Relaxed structures: Cu17In2

In Cu17In2, one Cu atom in 34 (14-fold site) was replaced by Li, Ni or Pd. All runs used one cell of 38 atoms, in which the atoms and the lattice relaxed.

Cu17In2 (R-3m), relaxed in r2SCAN:
{"group": "R-3m", "cell": {"a": 8.289, "c": 12.397}, "sites": [["Cu", "6c", 0, 0, 0.0975], ["Cu", "9d", 0, 0.5, 0.5], ["Cu", "18f", 0, 0.3032, 0], ["Cu", "18h", 0.0016, 0.5008, 0.1546], ["In", "6c", 0, 0, 0.3412]]}

Li substituting for Cu (14-fold site) in Cu17In2 (R-3m), 1 in 34, relaxed in r2SCAN:
{"group": "R3m", "cell": {"a": 8.305, "c": 24.781}, "sites": [["Cu", "3a", 0, 0, 0.4527], ["Cu", "3a", 0, 0, 0.5497], ["Cu", "3a", 0, 0, 0.9507], ["Cu", "9b", 0.0004, 0.5002, 0.578], ["Cu", "9b", 0.0004, 0.5002, 0.2501], ["Cu", "9b", 0.003, 0.5015, 0.9216], ["Cu", "9b", 0.0058, 0.5029, 0.4221], ["Cu", "9b", 0.167, 0.334, 0.4107], ["Cu", "9b", 0.1684, 0.3368, 0.0832], ["Cu", "18c", 0, 0.306, 0.9999], ["Cu", "18c", 0.0002, 0.305, 0.4997], ["In", "3a", 0, 0, 0.1739], ["In", "3a", 0, 0, 0.3293], ["In", "3a", 0, 0, 0.67], ["In", "3a", 0, 0, 0.8296], ["Li", "3a", 0, 0, 0.049]]}

Li substituting for Cu (14-fold site) in Cu17In2 (R-3m), 1 in 34, relaxed in PBEsol:
{"group": "R3m", "cell": {"a": 8.276, "c": 24.655}, "sites": [["Cu", "3a", 0, 0, 0.0494], ["Cu", "3a", 0, 0, 0.4501], ["Cu", "3a", 0, 0, 0.5476], ["Cu", "9b", 0, 0.5, 0.9228], ["Cu", "9b", 0.0028, 0.5014, 0.2501], ["Cu", "9b", 0.1668, 0.3337, 0.0832], ["Cu", "9b", 0.1669, 0.3337, 0.7555], ["Cu", "9b", 0.1681, 0.3363, 0.4116], ["Cu", "9b", 0.1697, 0.3395, 0.9111], ["Cu", "18c", 0.0274, 0.3607, 0.6668], ["Cu", "18c", 0.0286, 0.3617, 0.1669], ["In", "3a", 0, 0, 0.1708], ["In", "3a", 0, 0, 0.3293], ["In", "3a", 0, 0, 0.671], ["In", "3a", 0, 0, 0.826], ["Li", "3a", 0, 0, 0.9509]]}

Li substituting for Cu (14-fold site) in Cu17In2 (R-3m), 1 in 34, relaxed in HSE06:
{"group": "R3m", "cell": {"a": 8.419, "c": 25.183}, "sites": [["Cu", "3a", 0, 0, 0.0488], ["Cu", "3a", 0, 0, 0.4501], ["Cu", "3a", 0, 0, 0.5474], ["Cu", "9b", 0.0004, 0.5002, 0.9231], ["Cu", "9b", 0.0026, 0.5013, 0.2501], ["Cu", "9b", 0.1674, 0.3349, 0.0832], ["Cu", "9b", 0.1675, 0.335, 0.7558], ["Cu", "9b", 0.1694, 0.3388, 0.4116], ["Cu", "9b", 0.1704, 0.3409, 0.911], ["Cu", "18c", 0.027, 0.3603, 0.6668], ["Cu", "18c", 0.0284, 0.3614, 0.167], ["In", "3a", 0, 0, 0.1706], ["In", "3a", 0, 0, 0.3297], ["In", "3a", 0, 0, 0.6709], ["In", "3a", 0, 0, 0.8255], ["Li", "3a", 0, 0, 0.9503]]}

Ni substituting for Cu (14-fold site) in Cu17In2 (R-3m), 1 in 34, relaxed in r2SCAN:
{"group": "R3m", "cell": {"a": 8.281, "c": 24.757}, "sites": [["Cu", "3a", 0, 0, 0.0462], ["Cu", "3a", 0, 0, 0.4515], ["Cu", "3a", 0, 0, 0.5496], ["Cu", "9b", 0.0021, 0.5011, 0.0766], ["Cu", "9b", 0.0038, 0.5019, 0.7502], ["Cu", "9b", 0.0054, 0.5027, 0.4229], ["Cu", "9b", 0.1673, 0.3345, 0.2565], ["Cu", "9b", 0.1684, 0.3368, 0.5831], ["Cu", "9b", 0.1689, 0.3377, 0.9107], ["Cu", "18c", 0.0304, 0.3636, 0.1666], ["Cu", "18c", 0.0322, 0.3654, 0.6667], ["In", "3a", 0, 0, 0.1703], ["In", "3a", 0, 0, 0.329], ["In", "3a", 0, 0, 0.6709], ["In", "3a", 0, 0, 0.8336], ["Ni", "3a", 0, 0, 0.9488]]}

Ni substituting for Cu (14-fold site) in Cu17In2 (R-3m), 1 in 34, relaxed in PBEsol:
{"group": "R3m", "cell": {"a": 8.253, "c": 24.629}, "sites": [["Cu", "3a", 0, 0, 0.0466], ["Cu", "3a", 0, 0, 0.4513], ["Cu", "3a", 0, 0, 0.5498], ["Cu", "9b", 0.0014, 0.5007, 0.0766], ["Cu", "9b", 0.0031, 0.5015, 0.7502], ["Cu", "9b", 0.0045, 0.5023, 0.423], ["Cu", "9b", 0.1671, 0.3343, 0.2566], ["Cu", "9b", 0.1683, 0.3365, 0.5831], ["Cu", "9b", 0.1686, 0.3373, 0.9106], ["Cu", "18c", 0.0304, 0.3636, 0.1666], ["Cu", "18c", 0.0321, 0.3653, 0.6666], ["In", "3a", 0, 0, 0.1708], ["In", "3a", 0, 0, 0.3286], ["In", "3a", 0, 0, 0.6714], ["In", "3a", 0, 0, 0.8326], ["Ni", "3a", 0, 0, 0.9487]]}

Ni substituting for Cu (14-fold site) in Cu17In2 (R-3m), 1 in 34, relaxed in HSE06 (doubtful: this method may have relaxed the cell to another structure than the given one):
{"group": "R3m", "cell": {"a": 8.247, "c": 25.702}, "sites": [["Cu", "3a", 0, 0, 0.0287], ["Cu", "3a", 0, 0, 0.4674], ["Cu", "3a", 0, 0, 0.5584], ["Cu", "9b", 0.001, 0.5005, 0.9237], ["Cu", "9b", 0.0693, 0.5347, 0.0754], ["Cu", "9b", 0.0716, 0.5358, 0.7546], ["Cu", "9b", 0.0863, 0.5431, 0.4193], ["Cu", "9b", 0.1684, 0.3368, 0.5836], ["Cu", "9b", 0.1699, 0.3398, 0.9108], ["Cu", "18c", 0.0009, 0.3069, 0.0015], ["Cu", "18c", 0.0011, 0.3092, 0.499], ["In", "3a", 0, 0, 0.1757], ["In", "3a", 0, 0, 0.3221], ["In", "3a", 0, 0, 0.666], ["In", "3a", 0, 0, 0.8373], ["Ni", "3a", 0, 0, 0.9389]]}

Pd substituting for Cu (14-fold site) in Cu17In2 (R-3m), 1 in 34, relaxed in r2SCAN:
{"group": "R3m", "cell": {"a": 8.313, "c": 24.777}, "sites": [["Cu", "3a", 0, 0, 0.0519], ["Cu", "3a", 0, 0, 0.4508], ["Cu", "3a", 0, 0, 0.5484], ["Cu", "9b", 0.0004, 0.5002, 0.423], ["Cu", "9b", 0.0027, 0.5014, 0.9224], ["Cu", "9b", 0.0059, 0.5029, 0.2501], ["Cu", "9b", 0.1674, 0.3347, 0.0831], ["Cu", "9b", 0.1682, 0.3364, 0.411], ["Cu", "9b", 0.1697, 0.3394, 0.91], ["Cu", "18c", 0.0001, 0.3028, 0.4998], ["Cu", "18c", 0.0275, 0.3606, 0.6669], ["In", "3a", 0, 0, 0.1713], ["In", "3a", 0, 0, 0.3292], ["In", "3a", 0, 0, 0.6697], ["In", "3a", 0, 0, 0.8296], ["Pd", "3a", 0, 0, 0.9503]]}

Pd substituting for Cu (14-fold site) in Cu17In2 (R-3m), 1 in 34, relaxed in PBEsol:
{"group": "R3m", "cell": {"a": 8.285, "c": 24.643}, "sites": [["Cu", "3a", 0, 0, 0.0523], ["Cu", "3a", 0, 0, 0.4506], ["Cu", "3a", 0, 0, 0.5487], ["Cu", "9b", 0.0005, 0.5002, 0.4231], ["Cu", "9b", 0.0027, 0.5013, 0.9225], ["Cu", "9b", 0.0056, 0.5028, 0.25], ["Cu", "9b", 0.1674, 0.3348, 0.083], ["Cu", "9b", 0.1682, 0.3364, 0.4108], ["Cu", "9b", 0.1695, 0.3389, 0.9099], ["Cu", "18c", 0.0001, 0.3027, 0.4998], ["Cu", "18c", 0.028, 0.3611, 0.6668], ["In", "3a", 0, 0, 0.1716], ["In", "3a", 0, 0, 0.3288], ["In", "3a", 0, 0, 0.6705], ["In", "3a", 0, 0, 0.8295], ["Pd", "3a", 0, 0, 0.9505]]}

Pd substituting for Cu (14-fold site) in Cu17In2 (R-3m), 1 in 34, relaxed in HSE06:
{"group": "R3m", "cell": {"a": 8.422, "c": 25.154}, "sites": [["Cu", "3a", 0, 0, 0.0507], ["Cu", "3a", 0, 0, 0.4508], ["Cu", "3a", 0, 0, 0.5488], ["Cu", "9b", 0.0007, 0.5003, 0.4235], ["Cu", "9b", 0.0032, 0.5016, 0.9229], ["Cu", "9b", 0.0053, 0.5027, 0.25], ["Cu", "9b", 0.1674, 0.3348, 0.0831], ["Cu", "9b", 0.1687, 0.3374, 0.4105], ["Cu", "9b", 0.1698, 0.3395, 0.9097], ["Cu", "18c", 0.0289, 0.362, 0.6669], ["Cu", "18c", 0.0308, 0.3641, 0.1665], ["In", "3a", 0, 0, 0.1713], ["In", "3a", 0, 0, 0.3291], ["In", "3a", 0, 0, 0.6701], ["In", "3a", 0, 0, 0.831], ["Pd", "3a", 0, 0, 0.9491]]}
